Relaxed structures: TiNb4TaC6

In TiNb4TaC6, one C atom in 18 (next to 3 Nb, 1 Ta and 2 Ti) was replaced by P or S. All runs used one cell of 36 atoms, in which the atoms and the lattice relaxed.

P substituting for C (next to 3 Nb, 1 Ta and 2 Ti) in TiNb4TaC6 (P1), 1 in 18, relaxed in r2SCAN:
36
Lattice="1.4632 3.1715 -6.1818 5.473 1.5873 6.1793 6.9346 -4.7564 -0.0032" pbc="T T T"
Ti 5.813 0.11 -5.03
Nb 3.313 1.572 -4.111
C 5.481 1.594 -3.651
Nb 7.629 -1.596 -3.135
C 9.848 -1.584 -2.563
C 2.915 -0.001 -2.56
Nb 5.165 3.081 -2.167
Nb 5.143 0.008 -2.046
C 7.257 0.003 -1.556
C 7.326 -3.168 -1.543
Ta 9.3 -0.004 -1.061
Ta 2.574 1.597 -1.028
C 4.72 -1.581 -0.497
P 11.654 0.005 -0.465
C 4.721 1.581 -0.485
Nb 6.885 -1.592 0.011
Nb 6.888 1.592 0.024
Nb 0.145 0.007 0.053
C 9.14 -1.588 0.499
C 2.258 -0.002 0.508
C 9.135 1.588 0.496
Ti 4.366 -0.005 1.007
Ti 11.303 -1.721 1.115
C 6.564 -3.167 1.537
C 6.558 0.001 1.536
C 6.564 3.168 1.539
Nb 8.803 -3.153 2.081
Nb 8.804 0.004 2.055
C 10.959 0.028 2.501
C 4.019 1.559 2.564
Nb 6.18 -1.571 3.049
Nb 6.169 1.583 3.067
C 8.388 -1.583 3.619
Nb 10.634 -1.472 4.028
C 5.866 0.001 4.641
Ta 8.056 -0.012 5.139

S substituting for C (next to 3 Nb, 1 Ta and 2 Ti) in TiNb4TaC6 (P1), 1 in 18, relaxed in r2SCAN:
36
Lattice="1.4614 3.1725 -6.1879 5.473 1.5838 6.1849 6.9355 -4.7578 -0.001" pbc="T T T"
Ti 5.804 0.114 -5.005
Nb 3.297 1.569 -4.12
C 5.483 1.593 -3.658
Nb 7.639 -1.605 -3.161
C 9.853 -1.583 -2.552
C 2.911 0 -2.563
Nb 5.165 3.048 -2.2
Nb 5.151 0.002 -2.044
C 7.251 0.001 -1.555
C 7.315 -3.176 -1.535
Ta 9.254 -0.005 -1.06
Ta 2.587 1.61 -1.02
C 4.72 -1.592 -0.495
S 11.655 0.006 -0.475
C 4.723 1.588 -0.486
Nb 6.875 -1.615 0.003
Nb 6.872 1.614 0.036
Nb 0.203 0 0.074
C 9.148 -1.584 0.499
C 2.265 -0.001 0.506
C 9.138 1.579 0.496
Ti 4.358 -0.004 0.998
Ti 11.302 -1.731 1.142
C 6.563 -3.172 1.533
C 6.559 -0.004 1.541
C 6.554 3.167 1.538
Nb 8.8 -0.003 2.04
Nb 8.801 -3.146 2.109
C 10.964 0.032 2.493
C 4.017 1.554 2.575
Nb 6.19 -1.571 3.052
Nb 6.161 1.587 3.088
C 8.393 -1.591 3.632
Nb 10.63 -1.437 4.001
C 5.86 0.004 4.648
Ta 8.073 -0.034 5.138
